Relaxed structures: Co2ZrSnH6

Biaxial strain was applied to Co2ZrSnH6 in the (001) plane. Positive strain is tensile. Indices refer to the conventional cell of the ordered crystal (Amm2). The atoms and the rest of the lattice relaxed, so that the only stress is the imposed one.

Co2ZrSnH6 (Amm2), -1.6% biaxial strain in the (001) plane, spin-polarized, relaxed in PBEsol (VASP):
{"group": "Amm2", "cell": {"a": 4.422, "b": 3.336, "c": 11.259}, "sites": [["Co", "2a", 0, 0, 0.924], ["Co", "2b", 0.5, 0, 0.0833], ["H", "2a", 0, 0, 0.3931], ["H", "2b", 0.5, 0, 0.5652], ["H", "4c", 0.265, 0, 0.8286], ["H", "4c", 0.2975, 0, 0.1957], ["Sn", "2a", 0, 0, 0.6084], ["Zr", "2b", 0.5, 0, 0.3775]]}

Co2ZrSnH6 (Amm2), -0.8% biaxial strain in the (001) plane, spin-polarized, relaxed in PBEsol (VASP):
{"group": "Amm2", "cell": {"a": 4.458, "b": 3.364, "c": 11.171}, "sites": [["Co", "2a", 0, 0, 0.9232], ["Co", "2b", 0.5, 0, 0.0826], ["H", "2a", 0, 0, 0.3925], ["H", "2b", 0.5, 0, 0.5669], ["H", "4c", 0.2672, 0, 0.829], ["H", "4c", 0.2977, 0, 0.1952], ["Sn", "2a", 0, 0, 0.6088], ["Zr", "2b", 0.5, 0, 0.3776]]}

Co2ZrSnH6 (Amm2), +0.8% biaxial strain in the (001) plane, spin-polarized, relaxed in PBEsol (VASP):
{"group": "Amm2", "cell": {"a": 4.53, "b": 3.418, "c": 11.001}, "sites": [["Co", "2a", 0, 0, 0.9216], ["Co", "2b", 0.5, 0, 0.0815], ["H", "2a", 0, 0, 0.3911], ["H", "2b", 0.5, 0, 0.5696], ["H", "4c", 0.2714, 0, 0.8302], ["H", "4c", 0.2976, 0, 0.1946], ["Sn", "2a", 0, 0, 0.6092], ["Zr", "2b", 0.5, 0, 0.3775]]}

Co2ZrSnH6 (Amm2), +1.6% biaxial strain in the (001) plane, spin-polarized, relaxed in PBEsol (VASP):
{"group": "Amm2", "cell": {"a": 4.566, "b": 3.445, "c": 10.915}, "sites": [["Co", "2a", 0, 0, 0.9209], ["Co", "2b", 0.5, 0, 0.0811], ["H", "2a", 0, 0, 0.3903], ["H", "2b", 0.5, 0, 0.5708], ["H", "4c", 0.2735, 0, 0.8308], ["H", "4c", 0.2974, 0, 0.1943], ["Sn", "2a", 0, 0, 0.6094], ["Zr", "2b", 0.5, 0, 0.3773]]}

Co2ZrSnH6 (Amm2), +1.6% biaxial strain in the (001) plane, other dimensions held, spin-polarized, relaxed in PBEsol (VASP):
{"group": "Amm2", "cell": {"a": 4.566, "b": 3.445, "c": 11.085}, "sites": [["Co", "2a", 0, 0, 0.9219], ["Co", "2b", 0.5, 0, 0.0802], ["H", "2a", 0, 0, 0.3923], ["H", "2b", 0.5, 0, 0.5684], ["H", "4c", 0.2713, 0, 0.8318], ["H", "4c", 0.3017, 0, 0.1934], ["Sn", "2a", 0, 0, 0.6088], ["Zr", "2b", 0.5, 0, 0.3781]]}
